Computed properties of Na2HgSiS3Se (Cm)

Na2HgSiS3Se was derived from Ag2HgSiS3Se (Cm) by replacing Ag by Na.

PBEsol: plane-wave DFT (VASP), gave the structure
G0W0@PBE: many-body GW (VASP), at the PBEsol geometry

Computing times, on virtual CPUs of a shared Intel Xeon server
Method | k-points | One run
PBEsol (VASP) | 5×5×4 | 1.7 min on 1 CPU
r2SCAN (VASP) | 5×5×4 | 3.8 min on 1 CPU
M11 (VASP) | 3×3×3 | 3.5 min on 8 CPUs
HSE06 (VASP) | 3×3×3 | 97 s on 8 CPUs
G0W0@PBE (VASP) | 2×2×2 | 4.9 min on 12 CPUs
evGW0@r2SCAN (VASP) | 2×2×2 | 12 min on 16 CPUs
One run is the wall time to compute the 8-atom cell from scratch, at fixed geometry with those k-points, plus any analysis of its bands, orbitals and charges, which differs between methods. Semilocal runs correct the energies, forces and stresses of HSE06 (VASP) for a coarse k-mesh, and a single run's time leaves them out.

The cell's proportions changed by 34% as it relaxed. The G0W0@PBE gap is rough, as its basis and k-mesh aren't fully converged. Spin-orbit coupling is left out of the properties listed below, though the crystal holds Hg. The formation energy's elemental references include the S8 molecule.

data_Na2HgSiS3Se
_symmetry_space_group_name_H-M 'Cm'
_symmetry_Int_Tables_number 8
_cell_length_a 7.637
_cell_length_b 7.716
_cell_length_c 6.631
_cell_angle_alpha 90
_cell_angle_beta 109.66
_cell_angle_gamma 90
loop_
_atom_site_label
_atom_site_fract_x
_atom_site_fract_y
_atom_site_fract_z
Si1 0.0396 0 0.5033
S1 0.1883 0 0.2844
S2 0.0915 0.2143 0.7177
Se1 0.7422 0 0.2543
Na1 0.4319 0.2551 0.0389
Hg1 0.5387 0 0.5172

At 0 K, PBEsol finds no imaginary vibration at the zone centre.

Property | Method and value
Band gap (eV) | PBEsol gives 1.05, G0W0@PBE gives 2.27
Formation energy (eV/atom) | PBEsol gives −0.749
Volume per atom (Å³) | PBEsol gives 23.00
Mean static permittivity | PBEsol gives 11.2

In PBEsol the gap is indirect; the valence edge is mainly S p and Se p; the conduction edge is mainly Hg s and S s. The self-consistent evGW0@r2SCAN in the program VASP gives a band gap of 2.73 eV. M11 typically makes a semiconductor's gap 4.2 eV too wide. The hybrid M11 in the program VASP disagrees on the band gap, giving 6.52 eV. BEEF-vdW in the program VASP disagrees on the volume per atom, giving 24.66 Å³. The machine-learned potential MACE-MPA-0 has no result, as it relaxes the crystal to another structure.